Trigonal TaWCSi from first principles

This crystal was built from TaNbCSi (R3m; itself made from TaC by substitution) by replacing Nb by W.

The geometry is from PBE (GPAW, 500 eV cutoff) under symmetry constraints. Values from the machine-learned potential PET-OMat-S and PBEsol (VASP) follow a separate relaxation.

Computing times, on virtual CPUs of a shared server
Method | k-points | One run
PBE (GPAW) | 14×14×14 | 3 min on 8 CPUs
PBEsol (VASP) | 14×14×14 | not given
rSCAN (VASP) | 14×14×14 | not given
PET-OMat-S | n/a | under 1 s on 1 CPU
One run is the wall time to compute the 4-atom cell from scratch, at fixed geometry with those k-points, plus any analysis of its bands, orbitals and charges, which differs between methods.

A machine-learned potential finds that this structure, once disturbed, distorts and gains at least 16 meV per atom. The density of states is a broadened average over interpolated bands, and can be 20% or more from the value at the Fermi level itself. The formation energy's elemental references include diamond-cubic C. The Fermi velocity is from interpolated bands, which at times puts it 10 to 20% too low.

Formation energy (eV/atom): PBE gives −0.146, PET-OMat-S gives −0.129, PBEsol gives −0.182
Volume per atom (Å³): PBE gives 13.68, PET-OMat-S gives 13.64, PBEsol gives 13.33
Density of states at E_F (states/eV per atom): PBE gives 0.73, PBEsol gives 0.71
Mean Fermi velocity (10⁵ m/s): PBE gives 4.2, PBEsol gives 4.3

It has no band gap in PBE, and the states at the Fermi level are mainly W d and Ta d.

At 0 K, PET-OMat-S finds almost no stiffness against one strain.

{"space_group": "R3m (No. 160, hexagonal axes)", "abc_angstrom": [3.107, 3.107, 19.636], "angles": [90, 90, 120], "sites": [["C", "3a", 0, 0, 0.2529], ["Si", "3a", 0, 0, 0.7472], ["W", "3a", 0, 0, 0.9765], ["Ta", "3a", 0, 0, 0.5234]]}